Crystal record: AgSbNCl (R3m)

This crystal was built from CuBiNCl (R3m; itself made from PbS by substitution) by replacing Cu by Ag, then replacing Bi by Sb.

How was it computed?
We optimised the atoms and lattice with plane-wave rev-vdW-DF2 in VASP, keeping the symmetry.

Computing times, on virtual CPUs of a shared server
Method | k-points | One run
rev-vdW-DF2 (VASP) | 11×11×11 | 2.7 min on 1 CPU
One run is the wall time to compute the 4-atom cell from scratch, at fixed geometry with those k-points, plus any analysis of its bands, orbitals and charges, which differs between methods.

A machine-learned potential finds that this structure, once disturbed, distorts and gains at least 105 meV per atom.

Where are the atoms?
Trigonal, R3m (No. 160, hexagonal axes), with a = 3.479 Å, c = 21.306 Å
N 3a (0, 0, 0.2600)
Cl 3a (0, 0, 0.7584)
Ag 3a (0, 0, 0.5075)
Sb 3a (0, 0, 0.9741)

Ag has 3 Cl at 2.67 and 3 N at 2.72 Å; Sb has 3 N at 2.25 Å.

What does the calculation predict?
Method | Band gap (eV) | Formation energy (eV/atom) | Volume per atom (Å³)
rev-vdW-DF2 | 0.43 | 0.094 | 18.61

In rev-vdW-DF2 the gap is indirect; the valence edge is mainly N p and Ag d.

What is known of its stability?
In rev-vdW-DF2 it is unstable against its elements.